Ba4SbAs (Cmcm)

Ba4SbAs was derived from Ba2As (I4/mmm) by replacing 50% of the As by Sb in an ordered pattern.

Method
We optimised the atoms and lattice with plane-wave r2SCAN in our DFT code, keeping the symmetry. For comparison we relaxed it with the hybrid HSE06 (our DFT code) and PBEsol (our DFT code).

Computing times, on virtual CPUs of a shared AMD EPYC server
Method | k-points | One run
r2SCAN (our DFT code) | 5×5×5 | 2.2 min on 1 CPU
PBEsol (our DFT code) | 5×5×5 | 66 s on 1 CPU
r2SCAN+SOC (our DFT code) | 5×5×5 | 2.3 min on 4 CPUs
HSE06 (our DFT code) | 5×5×5 | 64 s on 12 CPUs
One run is the wall time to compute the 12-atom cell from scratch, at fixed geometry with those k-points, plus any analysis of its bands, orbitals and charges, which differs between methods.

HSE06 tends to make a metal's bands too wide and its moments too large, so a GGA is often nearer to measurement. The density of states is a broadened average over interpolated bands, and can be 20% or more from the value at the Fermi level itself.

Structure
The crystal is orthorhombic (Cmcm). Its primitive cell in extended XYZ format, in Å:
12
Lattice="0 5.1514 5.1514 0 -5.1737 5.1737 9.2423 -2.5757 -2.5757" pbc="T T T"
Sb 2.52 2.576 2.576
Sb 6.722 -0.011 5.163
As 2.413 -2.587 2.587
As 6.829 0 0
Ba 0 2.57 5.157
Ba 0 -2.592 5.168
Ba 0 -0.017 7.744
Ba 0 -0.006 2.581
Ba 5.972 2.576 2.576
Ba 5.797 -2.587 2.587
Ba 3.271 -0.011 5.163
Ba 3.446 0 0

Stability
At 0 K, r2SCAN finds it unstable, with imaginary vibration at the zone centre (down to 30i cm⁻¹). Its r2SCAN energy of mixing from Ba2As and Ba2Sb in the I4/mmm structure is +14 meV/atom.

Properties
Formation energy (eV/atom): r2SCAN gives −1.060, HSE06 gives −0.981, PBEsol gives −0.879
Volume per atom (Å³): r2SCAN gives 41.05, HSE06 gives 41.24, PBEsol gives 38.45
Bulk modulus (GPa): HSE06 gives 25, PBEsol gives 26
Density of states within 0.4 eV of E_F (states/eV per atom): r2SCAN gives 0.55, HSE06 gives 0.43, PBEsol gives 0.70
Shear modulus (GPa): HSE06 gives 15, PBEsol gives 15
Debye temperature from elasticity (K): HSE06 gives 166, PBEsol gives 164

It has no band gap in r2SCAN, and the states at the Fermi level are mainly Ba d. It has none in HSE06 either. GAM in the program VASP disagrees on the formation energy, giving −0.511 eV/atom.